Relaxed structures: Ni3Cu3Sn2

Hydrostatic pressure was applied to Ni3Cu3Sn2. The atoms and the lattice relaxed at each pressure.

Ni3Cu3Sn2 (R3m), at 5 GPa, relaxed in PBEsol:
{"group": "R3m", "cell": {"a": 4.153, "c": 20.403}, "sites": [["Cu", "3a", 0, 0, 0.1258], ["Cu", "3a", 0, 0, 0.25], ["Cu", "3a", 0, 0, 0.6241], ["Ni", "3a", 0, 0, 0.3742], ["Ni", "3a", 0, 0, 0.75], ["Ni", "3a", 0, 0, 0.876], ["Sn", "3a", 0, 0, 0.0019], ["Sn", "3a", 0, 0, 0.4981]]}

Ni3Cu3Sn2 (R3m), at 10 GPa, relaxed in PBEsol:
{"group": "R3m", "cell": {"a": 4.118, "c": 20.227}, "sites": [["Cu", "3a", 0, 0, 0.1258], ["Cu", "3a", 0, 0, 0.25], ["Cu", "3a", 0, 0, 0.6241], ["Ni", "3a", 0, 0, 0.3742], ["Ni", "3a", 0, 0, 0.75], ["Ni", "3a", 0, 0, 0.876], ["Sn", "3a", 0, 0, 0.0018], ["Sn", "3a", 0, 0, 0.4981]]}

Ni3Cu3Sn2 (R3m), at 20 GPa, relaxed in PBEsol:
{"group": "R3m", "cell": {"a": 4.06, "c": 19.933}, "sites": [["Cu", "3a", 0, 0, 0.1258], ["Cu", "3a", 0, 0, 0.25], ["Cu", "3a", 0, 0, 0.6241], ["Ni", "3a", 0, 0, 0.3742], ["Ni", "3a", 0, 0, 0.75], ["Ni", "3a", 0, 0, 0.876], ["Sn", "3a", 0, 0, 0.0018], ["Sn", "3a", 0, 0, 0.4982]]}
